Relaxed structures: GeSb2S2Te2

In GeSb2S2Te2, one Sb atom in 8 (next to 3 S and 3 Te) was replaced by Mg, Si or Pb. All runs used one cell of 28 atoms, in which the atoms and the lattice relaxed.

GeSb2S2Te2 (R3m), relaxed in rev-vdW-DF2 (VASP):
{"group": "R3m", "cell": {"a": 4.076, "c": 38.797}, "sites": [["Ge", "3a", 0, 0, 0.4303], ["S", "3a", 0, 0, 0.1262], ["S", "3a", 0, 0, 0.715], ["Sb", "3a", 0, 0, 0.0112], ["Sb", "3a", 0, 0, 0.5684], ["Te", "3a", 0, 0, 0.2935], ["Te", "3a", 0, 0, 0.8554]]}

GeSb2S2Te2 (R3m), relaxed in LDA (CP2K):
{"group": "R3m", "cell": {"a": 4.019, "c": 37.73}, "sites": [["Ge", "3a", 0, 0, 0.4297], ["S", "3a", 0, 0, 0.1265], ["S", "3a", 0, 0, 0.7179], ["Sb", "3a", 0, 0, 0.0121], ["Sb", "3a", 0, 0, 0.5666], ["Te", "3a", 0, 0, 0.2942], ["Te", "3a", 0, 0, 0.853]]}

Mg substituting for Sb (next to 3 S and 3 Te) in GeSb2S2Te2 (R3m), 1 in 8, relaxed in rev-vdW-DF2 (VASP):
{"group": "R3m", "cell": {"a": 8.093, "c": 38.567}, "sites": [["Ge", "3a", 0, 0, 0.0697], ["Ge", "9b", 0.005, 0.5025, 0.0709], ["Mg", "3a", 0, 0, 0.4844], ["S", "3a", 0, 0, 0.3735], ["S", "3a", 0, 0, 0.7846], ["S", "9b", 0.1674, 0.3347, 0.707], ["S", "9b", 0.1729, 0.3458, 0.12], ["Sb", "3a", 0, 0, 0.9265], ["Sb", "9b", 0.0013, 0.5007, 0.4897], ["Sb", "9b", 0.1679, 0.3357, 0.2654], ["Te", "3a", 0, 0, 0.2075], ["Te", "3a", 0, 0, 0.6462], ["Te", "9b", 0.0067, 0.5034, 0.6436], ["Te", "9b", 0.0112, 0.5056, 0.2058]]}

Mg substituting for Sb (next to 3 S and 3 Te) in GeSb2S2Te2 (R3m), 1 in 8, relaxed in LDA (CP2K):
{"group": "R3m", "cell": {"a": 7.991, "c": 37.494}, "sites": [["Ge", "3a", 0, 0, 0.9302], ["Ge", "9b", 0.1705, 0.3409, 0.2618], ["Mg", "3a", 0, 0, 0.5153], ["S", "3a", 0, 0, 0.2179], ["S", "3a", 0, 0, 0.627], ["S", "9b", 0.003, 0.5015, 0.6266], ["S", "9b", 0.0145, 0.5072, 0.2163], ["Sb", "3a", 0, 0, 0.0713], ["Sb", "9b", 0.0023, 0.5011, 0.0665], ["Sb", "9b", 0.1677, 0.3353, 0.8444], ["Te", "3a", 0, 0, 0.3516], ["Te", "3a", 0, 0, 0.7934], ["Te", "9b", 0.1696, 0.3392, 0.6874], ["Te", "9b", 0.1711, 0.3423, 0.1281]]}

Si substituting for Sb (next to 3 S and 3 Te) in GeSb2S2Te2 (R3m), 1 in 8, relaxed in rev-vdW-DF2 (VASP):
{"group": "R3m", "cell": {"a": 8.109, "c": 38.546}, "sites": [["Ge", "3a", 0, 0, 0.9291], ["Ge", "9b", 0.1737, 0.3474, 0.2627], ["S", "3a", 0, 0, 0.214], ["S", "3a", 0, 0, 0.628], ["S", "9b", 0.0174, 0.5087, 0.6253], ["S", "9b", 0.0468, 0.5234, 0.2138], ["Sb", "3a", 0, 0, 0.08], ["Sb", "9b", 0.1673, 0.3346, 0.3985], ["Sb", "9b", 0.1696, 0.3391, 0.8428], ["Si", "3a", 0, 0, 0.5198], ["Te", "3a", 0, 0, 0.3518], ["Te", "3a", 0, 0, 0.7916], ["Te", "9b", 0.1749, 0.3498, 0.6896], ["Te", "9b", 0.1751, 0.3501, 0.1293]]}

Si substituting for Sb (next to 3 S and 3 Te) in GeSb2S2Te2 (R3m), 1 in 8, relaxed in LDA (CP2K):
{"group": "R3m", "cell": {"a": 8.009, "c": 37.383}, "sites": [["Ge", "3a", 0, 0, 0.0716], ["Ge", "9b", 0.0156, 0.5078, 0.0712], ["S", "3a", 0, 0, 0.3712], ["S", "3a", 0, 0, 0.783], ["S", "9b", 0.1763, 0.3525, 0.7085], ["S", "9b", 0.1911, 0.3823, 0.1178], ["Sb", "3a", 0, 0, 0.9217], ["Sb", "9b", 0.0011, 0.5005, 0.9357], ["Sb", "9b", 0.005, 0.5025, 0.4894], ["Si", "3a", 0, 0, 0.4803], ["Te", "3a", 0, 0, 0.2075], ["Te", "3a", 0, 0, 0.65], ["Te", "9b", 0.0153, 0.5077, 0.6456], ["Te", "9b", 0.0178, 0.5089, 0.2033]]}

Pb substituting for Sb (next to 3 S and 3 Te) in GeSb2S2Te2 (R3m), 1 in 8, relaxed in rev-vdW-DF2 (VASP):
{"group": "R3m", "cell": {"a": 8.173, "c": 38.673}, "sites": [["Ge", "3a", 0, 0, 0.4285], ["Ge", "9b", 0.0098, 0.5049, 0.4308], ["Pb", "3a", 0, 0, 0.0135], ["S", "3a", 0, 0, 0.1262], ["S", "3a", 0, 0, 0.715], ["S", "9b", 0.1741, 0.3481, 0.4601], ["S", "9b", 0.1801, 0.3603, 0.0496], ["Sb", "3a", 0, 0, 0.5698], ["Sb", "9b", 0.0013, 0.5006, 0.568], ["Sb", "9b", 0.003, 0.5015, 0.0106], ["Te", "3a", 0, 0, 0.2928], ["Te", "3a", 0, 0, 0.8552], ["Te", "9b", 0.001, 0.5005, 0.2918], ["Te", "9b", 0.1675, 0.3349, 0.1887]]}

Pb substituting for Sb (next to 3 S and 3 Te) in GeSb2S2Te2 (R3m), 1 in 8, relaxed in LDA (CP2K):
{"group": "R3m", "cell": {"a": 8.042, "c": 37.717}, "sites": [["Ge", "3a", 0, 0, 0.0718], ["Ge", "9b", 0.1706, 0.3412, 0.4033], ["Pb", "3a", 0, 0, 0.4863], ["S", "3a", 0, 0, 0.3737], ["S", "3a", 0, 0, 0.7827], ["S", "9b", 0.0126, 0.5063, 0.3731], ["S", "9b", 0.0205, 0.5103, 0.7816], ["Sb", "3a", 0, 0, 0.9311], ["Sb", "9b", 0.1673, 0.3346, 0.2665], ["Sb", "9b", 0.1676, 0.3352, 0.8221], ["Te", "3a", 0, 0, 0.2065], ["Te", "3a", 0, 0, 0.6468], ["Te", "9b", 0.0019, 0.5009, 0.6464], ["Te", "9b", 0.1667, 0.3334, 0.5407]]}
